MnAu5 (Amm2)

This crystal was built from MnPd5 (P-62m) by replacing Pd by Au.

Method
Structure relaxed by PBEsol in a DFT program. Also run on that structure: the hybrid HSE06. Relaxed separately: the machine-learned potential PET-OMat-S and r2SCAN.

Computing times, on virtual CPUs of a shared AMD EPYC server
Method | k-points | One run
PBEsol | 7×7×7 | 5 min on 2 CPUs
r2SCAN | 7×7×7 | 3.4 min on 4 CPUs
HSE06 | 7×7×7 | 5.5 min on 16 CPUs
PET-OMat-S | n/a | 1.3 s on 1 CPU
PBEsol+DMFT (w2dynamics) | 8×8×8 | not given
One run is the wall time to compute the 12-atom cell from scratch, at fixed geometry with those k-points, plus any analysis of its bands, orbitals and charges, which differs between methods. DMFT's k-points and times are for primitive cells, which can have fewer atoms, and one run covers its bands and all the iterations of its loop.

The relaxed crystal lies within 0.1 Å of the higher symmetry P-62m. In a test of crystals so near a higher symmetry, about one in twenty had stopped over 1 meV per atom short of its minimum. The formation energy's elemental references include antiferromagnetic fcc Mn. HSE06 tends to make a metal's bands too wide and its moments too large, so a GGA is often nearer to measurement. The density of states is a broadened average over interpolated bands, and can be 20% or more from the value at the Fermi level itself. Bulk MnAu5 was computed with one antiparallel order, which can lower its symmetry. At its relaxed geometry under PBEsol, the parallel order ends within 15 meV per magnetic atom, so the true order is left open.

Structure
Orthorhombic, Amm2 (No. 38), with a = 4.720 Å, b = 8.534 Å, c = 4.948 Å
Mn 2a (0, 0, 0.002)
Au 4d (0, 0.333, 0.002), 2b (1/2, 0, 0.324), 4e (1/2, 0.336, 0.335)

Properties
Property | PBEsol | HSE06 | PET-OMat-S | r2SCAN
Formation energy (eV/atom) | −0.005 | n/a | −0.067 | −0.139
Volume per atom (Å³) | 16.61 | n/a | 17.49 | 17.26
Bulk modulus (GPa) | n/a | n/a | 126 | n/a
Density of states within 0.4 eV of E_F (states/eV per atom) | 0.40 | 0.25 | n/a | 0.32

It has no band gap in PBEsol. It has none in HSE06 either. Dynamical mean-field theory (PBEsol+DMFT in w2dynamics; U = 6 eV and J = 0.76 eV on Mn d) describes the paramagnet at 600 K. Such results depend on U and J. The paramagnet is a metal whose carriers scatter strongly off the large moments of Mn, so no mass enhancement is given. It has unscreened d moments of up to 3.9 μB.

Stability
At 0 K, PET-OMat-S finds no imaginary vibration in a supercell of 24 atoms.